Relaxed structures: Ba2LuTaO6

In Ba2LuTaO6, one Ba atom in 8 was replaced by Y or La. All runs used one cell of 40 atoms, in which the atoms and the lattice relaxed.

Ba2LuTaO6 (Fm-3m), relaxed in r2SCAN+SOC:
{"group": "Fm-3m", "cell": {"a": 8.382}, "sites": [["Ba", "8c", 0.25, 0.25, 0.25], ["Lu", "4a", 0, 0, 0], ["O", "24e", 0, 0, 0.2621], ["Ta", "4b", 0, 0, 0.5]]}

Y substituting for Ba in Ba2LuTaO6 (Fm-3m), 1 in 8, relaxed in r2SCAN (doubtful: the result may have an error that comes from the set-up or the analysis):
40
Lattice="0.0356 -8.3399 0.0179 -8.3913 0.0357 -0.0294 -0.0293 0.0178 -8.3603" pbc="T T T"
Lu -8.37 -8.256 -8.369
Ta -4.222 -8.284 -8.346
O -2.21 -8.285 -8.255
O -0.021 -6.12 -8.259
Lu -4.248 -4.155 -8.333
O -2.047 -4.144 -8.333
O -4.201 -1.941 -8.09
O -0.014 -3.949 -6.394
O -4.41 -7.916 -6.344
Ba -2.053 -6.231 -6.31
Ba -2.033 -2.06 -6.343
Ba -6.323 -2.04 -6.324
O -4.385 -4.563 -6.179
O -8.359 -0.153 -6.237
Y -5.99 -6.257 -5.628
O -8.13 -6.294 -4.565
O -4.178 -2.198 -4.461
O -1.943 -8.232 -4.253
O -2.208 -4.251 -4.262
Ta -8.341 -8.289 -4.233
O -6.31 -8.217 -4.246
O -6.202 -4.246 -4.25
Lu -8.383 -4.132 -4.234
Ta -4.172 -4.141 -4.173
Lu -4.146 -0.034 -4.163
O -8.358 -1.927 -4.084
O -4.33 -6.185 -4.028
O 0 -8.13 -2.225
O -4.184 -3.974 -2.218
Ba -6.32 -2.053 -2.08
Ba -6.309 -6.209 -1.977
Ba -2.098 -6.246 -2.035
O -0.053 -4.307 -2.026
Ba -2.059 -2.087 -2.039
O -4.125 -0.219 -2.001
O -4.174 -6.336 -0.275
O -0.047 -2.161 -0.201
O -6.398 -4.055 -0.116
O -6.206 -0.036 -0.144
Ta 0.014 -4.168 0.001

Y substituting for Ba in Ba2LuTaO6 (Fm-3m), 1 in 8, relaxed in PBEsol (doubtful: the result may have an error that comes from the set-up or the analysis):
40
Lattice="0.0373 -8.2898 0.018 -8.3601 0.0373 -0.0296 -0.0296 0.018 -8.3056" pbc="T T T"
Lu -8.338 -8.205 -8.315
Ta -4.204 -8.237 -8.291
Lu -4.233 -4.127 -8.275
O -2.044 -4.126 -8.274
O -2.196 -8.224 -8.19
O -0.005 -6.085 -8.158
O -4.176 -1.932 -7.998
O -4.403 -7.839 -6.299
Ba -2.047 -6.192 -6.271
O -0.015 -3.867 -6.349
Ba -6.295 -2.025 -6.281
Ba -2.02 -2.044 -6.305
O -8.326 -0.21 -6.199
O -4.369 -4.571 -6.139
Y -5.961 -6.217 -5.58
O -8.09 -6.253 -4.593
O -4.151 -2.181 -4.473
Ta -8.308 -8.236 -4.205
O -6.283 -8.17 -4.209
O -1.937 -8.166 -4.236
O -6.18 -4.21 -4.219
O -2.193 -4.238 -4.237
Lu -8.35 -4.108 -4.208
Ta -4.154 -4.115 -4.145
Lu -4.128 -0.035 -4.136
O -4.322 -6.149 -3.964
O -8.334 -1.916 -4.008
O -0.009 -8.029 -2.207
O -4.163 -3.912 -2.197
Ba -6.298 -2.04 -2.064
Ba -6.293 -6.166 -1.954
Ba -2.096 -6.209 -2.016
O -0.059 -4.33 -2.017
Ba -2.05 -2.08 -2.028
O -4.094 -0.259 -1.99
O -4.166 -6.296 -0.31
O -0.06 -2.143 -0.255
O -6.186 -0.052 -0.16
O -6.369 -4.01 -0.125
Ta 0.013 -4.14 0

Y substituting for Ba in Ba2LuTaO6 (Fm-3m), 1 in 8, relaxed in r2SCAN+SOC (doubtful: the result may have an error that comes from the set-up or the analysis):
40
Lattice="0.0351 -8.338 0.018 -8.3889 0.0352 -0.0284 -0.0283 0.018 -8.3572" pbc="T T T"
Lu -8.366 -8.254 -8.365
Ta -4.22 -8.282 -8.342
O -2.208 -8.285 -8.253
O -0.021 -6.119 -8.256
Lu -4.246 -4.154 -8.328
O -2.046 -4.141 -8.33
O -4.201 -1.941 -8.088
O -0.015 -3.949 -6.39
O -4.408 -7.914 -6.341
Ba -2.052 -6.229 -6.308
Ba -2.032 -2.058 -6.34
Ba -6.323 -2.04 -6.322
O -4.384 -4.564 -6.176
O -8.356 -0.151 -6.233
Y -5.991 -6.256 -5.627
O -8.127 -6.292 -4.561
O -4.177 -2.197 -4.461
O -1.943 -8.23 -4.25
O -2.207 -4.249 -4.259
Ta -8.339 -8.288 -4.23
O -6.309 -8.215 -4.246
O -6.201 -4.246 -4.25
Lu -8.38 -4.131 -4.231
Ta -4.171 -4.139 -4.171
Lu -4.144 -0.035 -4.161
O -8.354 -1.927 -4.082
O -4.33 -6.184 -4.028
O 0.001 -8.13 -2.224
O -4.185 -3.975 -2.217
Ba -6.318 -2.054 -2.077
Ba -6.306 -6.208 -1.976
Ba -2.096 -6.244 -2.033
O -0.053 -4.305 -2.025
Ba -2.056 -2.087 -2.036
O -4.125 -0.218 -2.001
O -4.17 -6.335 -0.275
O -0.044 -2.16 -0.199
O -6.396 -4.058 -0.114
O -6.204 -0.034 -0.141
Ta 0.014 -4.168 0.001

Y substituting for Ba in Ba2LuTaO6 (Fm-3m), 1 in 8, relaxed in HSE06 (doubtful: the result may have an error that comes from the set-up or the analysis):
40
Lattice="0.0388 -8.34 0.0228 -8.3978 0.0389 -0.0317 -0.0317 0.0228 -8.3534" pbc="T T T"
Ta -4.224 -8.28 -8.334
Lu -4.255 -4.149 -8.321
O -2.048 -4.137 -8.33
O -2.22 -8.272 -8.232
O -0.03 -6.104 -8.241
O -4.21 -1.926 -8.057
O -0.025 -3.917 -6.401
O -4.42 -7.894 -6.343
Ba -2.053 -6.225 -6.29
Ba -2.033 -2.051 -6.328
Ba -6.333 -2.03 -6.31
O -4.378 -4.579 -6.165
O -8.363 -0.175 -6.231
Y -5.976 -6.246 -5.571
O -8.14 -6.29 -4.585
O -4.178 -2.201 -4.479
O -2.21 -4.229 -4.253
Ta -8.339 -8.28 -4.232
O -6.313 -8.214 -4.229
O -1.936 -8.241 -4.25
O -6.205 -4.236 -4.244
Lu -8.388 -4.125 -4.236
Ta -4.174 -4.139 -4.167
Lu -4.145 -0.037 -4.159
O -8.37 -1.917 -4.064
O -4.319 -6.182 -3.998
O 0.003 -8.102 -2.228
O -4.196 -3.962 -2.22
Ba -6.329 -2.051 -2.087
Ba -2.055 -2.095 -2.058
Ba -6.313 -6.204 -1.964
Ba -2.093 -6.246 -2.033
O -0.054 -4.327 -2.019
O -4.117 -0.245 -1.989
O -4.174 -6.345 -0.298
O -0.056 -2.164 -0.229
O -6.203 -0.04 -0.158
O -6.414 -4.044 -0.123
Lu -8.345 -8.27 -0.008
Ta 0.01 -4.164 -0.002

La substituting for Ba in Ba2LuTaO6 (Fm-3m), 1 in 8, relaxed in r2SCAN:
{"group": "P-43m", "cell": {"a": 8.366}, "sites": [["Ba", "1a", 0, 0, 0], ["Ba", "3c", 0, 0.5, 0.5], ["Ba", "3d", 0, 0, 0.5], ["La", "1b", 0.5, 0.5, 0.5], ["Lu", "4e", 0.2497, 0.2497, 0.7503], ["O", "12i", 0.013, 0.2524, 0.2524], ["O", "12i", 0.2573, 0.2573, 0.4904], ["Ta", "4e", 0.2518, 0.2518, 0.2518]]}

La substituting for Ba in Ba2LuTaO6 (Fm-3m), 1 in 8, relaxed in PBEsol:
{"group": "P-43m", "cell": {"a": 8.323}, "sites": [["Ba", "1a", 0, 0, 0], ["Ba", "3c", 0, 0.5, 0.5], ["Ba", "3d", 0, 0, 0.5], ["La", "1b", 0.5, 0.5, 0.5], ["Lu", "4e", 0.2497, 0.2497, 0.7503], ["O", "12i", 0.0124, 0.2526, 0.2526], ["O", "12i", 0.2576, 0.2576, 0.491], ["Ta", "4e", 0.2519, 0.2519, 0.2519]]}

La substituting for Ba in Ba2LuTaO6 (Fm-3m), 1 in 8, relaxed in r2SCAN+SOC:
{"group": "P-43m", "cell": {"a": 8.363}, "sites": [["Ba", "1a", 0, 0, 0], ["Ba", "3c", 0, 0.5, 0.5], ["Ba", "3d", 0, 0, 0.5], ["La", "1b", 0.5, 0.5, 0.5], ["Lu", "4e", 0.2497, 0.2497, 0.7503], ["O", "12i", 0.0129, 0.2524, 0.2524], ["O", "12i", 0.2573, 0.2573, 0.4904], ["Ta", "4e", 0.2518, 0.2518, 0.2518]]}
